Relaxed structures: Pb4S3Te

In Pb4S3Te, one Te atom in 4 was replaced by Br or I. All runs used one cell of 32 atoms, in which the atoms and the lattice relaxed.

Pb4S3Te (Amm2), relaxed in PBEsol (our DFT code):
{"group": "Amm2", "cell": {"a": 4.274, "b": 12.093, "c": 8.57}, "sites": [["Pb", "2a", 0, 0, 0.5338], ["Pb", "2a", 0, 0, 0.9992], ["Pb", "4e", 0.5, 0.2419, 0.7787], ["S", "2b", 0.5, 0, 0.7635], ["S", "4d", 0, 0.2498, 0.0111], ["Te", "2b", 0.5, 0, 0.2635]]}

Pb4S3Te (Amm2), relaxed in LDA (CP2K):
{"group": "Amm2", "cell": {"a": 4.21, "b": 11.908, "c": 8.452}, "sites": [["Pb", "2a", 0, 0, 0.4653], ["Pb", "2a", 0, 0, 0.9998], ["Pb", "4e", 0.5, 0.2419, 0.2192], ["S", "2b", 0.5, 0, 0.2381], ["S", "4d", 0, 0.2497, 0.9906], ["Te", "2b", 0.5, 0, 0.7376]]}

Br substituting for Te in Pb4S3Te (Amm2), 1 in 4, relaxed in PBEsol (our DFT code):
{"group": "Imm2", "cell": {"a": 12.082, "b": 16.973, "c": 8.589}, "sites": [["Br", "2a", 0, 0, 0.7328], ["Pb", "4c", 0.238, 0.5, 0.2313], ["Pb", "4c", 0.2414, 0, 0.2313], ["Pb", "4d", 0, 0.1256, 0.0026], ["Pb", "4d", 0, 0.1256, 0.4628], ["Pb", "4d", 0, 0.3743, 0.9984], ["Pb", "4d", 0, 0.3743, 0.4668], ["Pb", "8e", 0.2426, 0.2501, 0.2312], ["S", "2a", 0, 0, 0.2328], ["S", "2b", 0, 0.5, 0.2328], ["S", "4d", 0, 0.2443, 0.2328], ["S", "8e", 0.2499, 0.3754, 0.985], ["S", "8e", 0.25, 0.1246, 0.9818], ["Te", "2b", 0, 0.5, 0.7328], ["Te", "4d", 0, 0.2494, 0.7329]]}

Br substituting for Te in Pb4S3Te (Amm2), 1 in 4, relaxed in r2SCAN (our DFT code):
{"group": "Imm2", "cell": {"a": 12.245, "b": 17.129, "c": 8.804}, "sites": [["Br", "2a", 0, 0, 0.7354], ["Pb", "4c", 0.2374, 0.5, 0.2173], ["Pb", "4c", 0.2415, 0, 0.2152], ["Pb", "4d", 0, 0.1257, 0.462], ["Pb", "4d", 0, 0.1263, 0.0046], ["Pb", "4d", 0, 0.3743, 0.4687], ["Pb", "4d", 0, 0.3744, 0.9969], ["Pb", "8e", 0.2432, 0.2505, 0.216], ["S", "2a", 0, 0, 0.2354], ["S", "2b", 0, 0.5, 0.2353], ["S", "4d", 0, 0.2434, 0.2349], ["S", "8e", 0.249, 0.3758, 0.9971], ["S", "8e", 0.2495, 0.1249, 0.9941], ["Te", "2b", 0, 0.5, 0.7353], ["Te", "4d", 0, 0.2489, 0.7358]]}

Br substituting for Te in Pb4S3Te (Amm2), 1 in 4, relaxed in LDA (CP2K):
{"group": "Imm2", "cell": {"a": 11.899, "b": 16.727, "c": 8.465}, "sites": [["Br", "2a", 0, 0, 0.7315], ["Pb", "4c", 0.2384, 0.5, 0.2358], ["Pb", "4c", 0.2413, 0, 0.2365], ["Pb", "4d", 0, 0.1254, 0.0023], ["Pb", "4d", 0, 0.1257, 0.4623], ["Pb", "4d", 0, 0.3744, 0.9981], ["Pb", "4d", 0, 0.3744, 0.4666], ["Pb", "8e", 0.2425, 0.2501, 0.2355], ["S", "2a", 0, 0, 0.2316], ["S", "2b", 0, 0.5, 0.2316], ["S", "4d", 0, 0.2439, 0.2317], ["S", "8e", 0.2497, 0.3756, 0.4789], ["S", "8e", 0.25, 0.1247, 0.4819], ["Te", "2b", 0, 0.5, 0.7316], ["Te", "4d", 0, 0.2493, 0.7316]]}

I substituting for Te in Pb4S3Te (Amm2), 1 in 4, relaxed in PBEsol (our DFT code):
32
Lattice="0.0001 0.0082 -8.6417 -8.5054 6.0677 -4.3264 8.5051 6.0673 -4.3266" pbc="T T T"
S -4.266 9.076 -13.077
S -0.005 9.079 -13.061
S 4.231 9.077 -13.059
Pb -0.016 6.124 -12.985
Pb 4.242 6.122 -12.985
Pb -4.193 6.112 -12.873
Pb 8.419 6.116 -12.873
Pb 2.115 8.907 -11.01
Pb -2.114 9.031 -11.013
S -6.393 6.069 -10.934
S -2.147 6.071 -10.932
S 2.112 6.072 -10.934
S 6.374 6.072 -10.933
Pb -4.202 6.124 -9.007
Pb 8.427 6.126 -9.007
Pb -0.014 6.121 -8.901
Pb 4.24 6.116 -8.901
S -0.014 3.011 -8.753
S -0.013 9.084 -8.756
S 4.237 9.086 -8.758
S -4.273 9.076 -8.744
Pb 2.115 2.935 -6.699
Pb -2.167 2.963 -6.689
Pb -2.164 9.187 -6.692
Pb 2.111 9.215 -6.697
I -6.392 6.061 -6.607
Te -2.159 6.064 -6.612
Te 2.113 6.061 -6.612
Te 6.384 6.063 -6.612
S -0.007 3.011 -4.414
Pb -2.111 3.12 -2.363
Pb 2.111 3.234 -2.366

I substituting for Te in Pb4S3Te (Amm2), 1 in 4, relaxed in r2SCAN (our DFT code):
32
Lattice="-0.0005 0.1015 -8.8556 -8.6042 6.2453 -4.4994 8.6039 6.2456 -4.4984" pbc="T T T"
Pb -0.023 6.462 -13.399
Pb 4.297 6.46 -13.397
S -4.301 9.297 -13.381
S 0.005 9.301 -13.384
S 4.27 9.302 -13.383
Pb -4.232 6.468 -13.255
Pb 2.135 9.196 -11.478
Pb -2.136 9.363 -11.472
S -6.468 6.308 -11.269
S -2.191 6.324 -11.268
S 2.136 6.323 -11.274
S 6.466 6.327 -11.269
Pb -4.251 6.463 -9.313
Pb -0.017 6.46 -9.184
Pb 4.291 6.469 -9.186
S -4.324 9.301 -8.968
S -0.021 9.291 -8.966
S 4.295 9.291 -8.966
S -0.028 3.062 -8.886
Pb -0.099 0.223 -8.758
Pb -2.195 3.12 -6.976
Pb 2.137 3.082 -6.991
Pb -2.186 9.459 -7.044
Pb 2.135 9.495 -7.045
I -6.466 6.246 -6.834
Te 2.139 6.242 -6.845
Te -2.191 6.258 -6.843
Te 6.464 6.256 -6.843
Pb -0.078 0.221 -4.813
S -0.004 3.055 -4.467
Pb 2.136 3.35 -2.56
Pb -2.143 3.213 -2.541
